Relaxed structures: GaAlInP3

Films of GaAlInP3 with (11-20) faces were cut to different thicknesses. Each has the bulk's composition, and bare surfaces. Indices refer to the conventional cell of the ordered crystal (P3m1). The in-plane lattice was held at the bulk's, and all atoms relaxed.

The (11-20) surface of GaAlInP3 (P3m1), 9.9 Å film, relaxed in PBEsol:
30
Lattice="9.7052 0 0 0 6.8515 0 0 0 20.9113" pbc="T T F"
P 0.96 5.816 6.082
P 4.012 1.156 6.426
P 7.091 3.432 6.392
In 9.56 3.69 6.771
Ga 3.101 5.934 6.979
Al 6.229 1.376 7.064
In 0.103 6.747 8.317
P 1.011 2.221 8.416
Al 6.468 4.447 8.436
Ga 3.364 2.191 8.463
P 4.091 4.472 8.519
P 7.26 6.711 8.512
Al 6.495 1.037 10.456
P 4.101 1.068 10.456
In 0.029 3.331 10.456
P 7.174 3.342 10.456
Ga 3.327 5.643 10.456
P 0.969 5.671 10.456
Ga 3.364 2.191 12.449
P 4.091 4.472 12.392
P 7.26 6.711 12.399
P 1.011 2.221 12.495
Al 6.468 4.447 12.475
In 0.103 6.747 12.594
Al 6.229 1.376 13.847
Ga 3.101 5.934 13.932
In 9.56 3.69 14.14
P 4.012 1.156 14.485
P 7.091 3.432 14.519
P 0.96 5.816 14.83
